Relaxed structures: Fe2InSb

Films of Fe2InSb with (100) faces were cut to different thicknesses. Each has the bulk's composition, and bare surfaces. Indices refer to the conventional cell of the ordered crystal (P21). The in-plane lattice was held at the bulk's, and all atoms relaxed.

Fe2InSb (P21), spin-polarized, relaxed in PBEsol (GPAW):
{"group": "P2_1", "cell": {"a": 5.015, "b": 4.969, "c": 5.061, "beta": 94.32}, "sites": [["Fe", "2a", 0.1084, 0.3569, 0.8904], ["Fe", "2a", 0.3881, 0.1425, 0.3327], ["In", "2a", 0.0934, 0.8402, 0.6403], ["Sb", "2a", 0.4124, 0.6604, 0.1752]]}

The (100) surface of Fe2InSb (P21), 5.0 Å film, spin-polarized, relaxed in PBEsol (GPAW):
8
Lattice="4.9667 0 0 0 5.0612 0 0 0 17.1246" pbc="T T F"
Sb 0.629 4.066 6.357
Fe 3.109 3.666 7.023
In 1.89 1.412 7.737
Fe 4.306 0.265 8.211
Fe 1.822 4.033 8.914
In 4.373 2.887 9.388
Fe 0.626 0.633 10.101
Sb 3.112 0.233 10.768

The (100) surface of Fe2InSb (P21), 10.0 Å film, spin-polarized, relaxed in PBEsol (GPAW):
16
Lattice="4.9667 0 0 0 5.0612 0 0 0 22.1287" pbc="T T F"
Sb 0.458 4.154 6.218
Fe 2.909 4.022 6.965
In 1.919 1.458 7.583
Fe 4.537 0.191 8.378
In 4.24 2.75 8.84
Fe 1.74 4.101 9.024
Fe 0.775 1.161 10.317
Sb 3.289 0.365 10.669
Sb 0.806 3.553 11.46
Fe 3.258 2.757 11.811
Fe 4.224 4.878 13.105
In 1.756 1.167 13.288
Fe 2.054 3.727 13.75
In 4.402 2.459 14.546
Fe 0.426 4.957 15.164
Sb 2.941 4.825 15.911
